Crystal record: Cd4Co (I4/m)

This crystal was modelled from Mg4Co (I4/m) by replacing Mg by Cd.

We optimised the atoms and lattice with plane-wave r2SCAN, keeping the symmetry. For comparison we relaxed it with the hybrid HSE06, PBEsol and the machine-learned potential SevenNet-l3i5.

Computing times, on virtual CPUs of a shared AMD EPYC server
Method | k-points | One run
r2SCAN | 12×12×12 | 2.5 min on 1 CPU
PBEsol | 12×12×12 | 85 s on 1 CPU
r2SCAN (second run) | 12×12×12 | 68 s on 1 CPU
HSE06 | 10×10×10 | 53 s on 12 CPUs
SevenNet-l3i5 | n/a | under 1 s on 1 CPU
One run is the wall time to compute the 5-atom cell from scratch, at fixed geometry with those k-points, plus any analysis of its bands, orbitals and charges, which differs between methods.

The properties listed below are for a state with no moment on Co. HSE06 tends to make a metal's bands too wide and its moments too large, so a GGA is often nearer to measurement. The density of states is a broadened average over interpolated bands, and can be 20% or more from the value at the Fermi level itself.

{"space_group": "I4/m (No. 87)", "abc_angstrom": [7.885, 7.885, 3.014], "angles": [90, 90, 90], "sites": [["Cd", "8h", 0.2297, 0.4356, 0], ["Co", "2a", 0, 0, 0]]}

Property | Method and value
Formation energy (eV/atom) | r2SCAN gives 0.219, HSE06 gives 0.283, PBEsol gives 0.153, SevenNet-l3i5 gives 0.170
Volume per atom (Å³) | r2SCAN gives 18.74, HSE06 gives 18.84, PBEsol gives 18.07, SevenNet-l3i5 gives 19.82
Bulk modulus (GPa) | PBEsol gives 70
Density of states at E_F (states/eV per atom) | r2SCAN gives 0.37, HSE06 gives 0.25, PBEsol gives 0.48
Shear modulus (GPa) | PBEsol gives 21
Debye temperature from elasticity (K) | PBEsol gives 192
Highest phonon at Γ (cm⁻¹) | r2SCAN gives 201, HSE06 gives 195, PBEsol gives 204, SevenNet-l3i5 gives 172

It has no band gap in r2SCAN, and the states at the Fermi level are mainly Co d. It has none in HSE06 either.

At 0 K, r2SCAN finds no imaginary vibration at the zone centre, though SevenNet-l3i5 finds almost no stiffness against one strain. In r2SCAN it is unstable against its elements.